Relaxed structures: ZnO

Films of ZnO with (10-10) faces were cut to different thicknesses. Each has the bulk's composition, and bare surfaces. The in-plane lattice was held at the bulk's, and all atoms relaxed.

The (10-10) surface of ZnO (P63mc), 14.2 Å film, relaxed in PBE (VASP):
20
Lattice="3.2869 0 0 0 5.306 0 0 0 25.3348" pbc="T T F"
O 1.643 3.28 6.507
Zn 1.643 5.118 6.852
Zn 0 2.662 7.329
O 0 0.659 7.462
O 0 3.314 9.323
Zn 0 0.001 9.419
O 1.643 0.673 10.313
Zn 1.643 2.691 10.259
Zn 1.643 0.026 12.221
O 1.643 3.323 12.177
Zn 0 2.679 13.114
O 0 0.67 13.158
O 0 3.326 15.022
Zn 0 0.038 15.076
Zn 1.643 2.654 15.916
O 1.643 0.661 16.011
O 1.643 3.312 17.872
Zn 1.643 0.009 18.006
Zn 0 2.465 18.483
O 0 0.627 18.828
